BaPb4Te5 (Immm)

This crystal was built from BaPb4Se5 (Immm) by replacing Se by Te.

How was it computed?
The geometry is from HSE06 (VASP, 520 eV cutoff) under symmetry constraints. Single-point runs followed with SCAN (VASP). Values from r2SCAN (VASP) and the machine-learned potential PET-MAD-S 1.6 follow a separate relaxation.

Computing times, on virtual CPUs of a shared Intel Xeon server
Method | k-points | One run
HSE06 (VASP) | 3×3×3 | 12 min on 16 CPUs
r2SCAN (VASP) | 5×5×5 | 4.4 min on 8 CPUs
SCAN (VASP) | 5×5×5 | 21 min on 1 CPU
sX-LDA (VASP) | 3×3×3 | 13 min on 16 CPUs
PET-MAD-S 1.6 | n/a | under 1 s on 1 CPU
One run is the wall time to compute the 10-atom cell from scratch, at fixed geometry with those k-points, plus any analysis of its bands, orbitals and charges, which differs between methods. Semilocal runs correct the energies, forces and stresses of HSE06 (VASP) for a coarse k-mesh, and a single run's time leaves them out.

Spin-orbit coupling is left out of the properties listed below, though the crystal holds Pb and Te. The HSE06 k-mesh is coarse, which can put its gap about 0.1 eV off.

Where are the atoms?
The crystal is orthorhombic (Immm). Its primitive cell in POSCAR format:
BaPb4Te5
1.0
-4.6735 0 0
0 6.6307 0
2.3368 -3.3154 -11.7467
Te Ba Pb
5 1 4
Direct
0 0.5 0
0.3917 0.8917 0.7834
0.6083 0.1083 0.2166
0.1978 0.6978 0.3955
0.8022 0.3022 0.6045
0 0 0
0.7973 0.7973 0.5945
0.2027 0.2027 0.4055
0.6018 0.6018 0.2036
0.3982 0.3982 0.7964

Ba has 6 Te at 3.32 to 3.45 Å.

What does the calculation predict?
Band gap (eV): HSE06 gives 1.65, r2SCAN gives 1.50, SCAN gives 1.33
Formation energy (eV/atom): HSE06 gives −0.767, r2SCAN gives −0.813, PET-MAD-S 1.6 gives −0.832
Volume per atom (Å³): HSE06 gives 36.40, r2SCAN gives 36.79, PET-MAD-S 1.6 gives 36.77

In HSE06 the gap is indirect.

What is known of its stability?
At 0 K, PET-MAD-S 1.6 finds a vibration that is very soft or unstable.